Relaxed structures: ScGaN2

The amount of Ca in ScGaN2 was varied, by putting it in place of one Sc atom in cells of 28 and 16 atoms. In each cell the atoms and the lattice relaxed.

Ca substituting for Sc in ScGaN2 (R-3m), 14.3% Ca, relaxed in PBEsol:
{"group": "R-3", "cell": {"a": 8.271, "c": 14.811}, "sites": [["Ca", "3b", 0, 0, 0.5], ["Ga", "3a", 0, 0, 0], ["Ga", "18f", 0.048, 0.2386, 0.6666], ["N", "6c", 0, 0, 0.2529], ["N", "18f", 0.0456, 0.2355, 0.9184], ["N", "18f", 0.0476, 0.2484, 0.41], ["Sc", "18f", 0.0476, 0.2376, 0.1673]]}

Ca substituting for Sc in ScGaN2 (R-3m), 25% Ca, relaxed in PBEsol:
{"group": "R-3m", "cell": {"a": 6.275, "c": 14.869}, "sites": [["Ca", "3b", 0, 0, 0.5], ["Ga", "3a", 0, 0, 0], ["Ga", "9e", 0, 0.5, 0], ["N", "6c", 0, 0, 0.2521], ["N", "18h", 0.0106, 0.5053, 0.7442], ["Sc", "9d", 0, 0.5, 0.5]]}
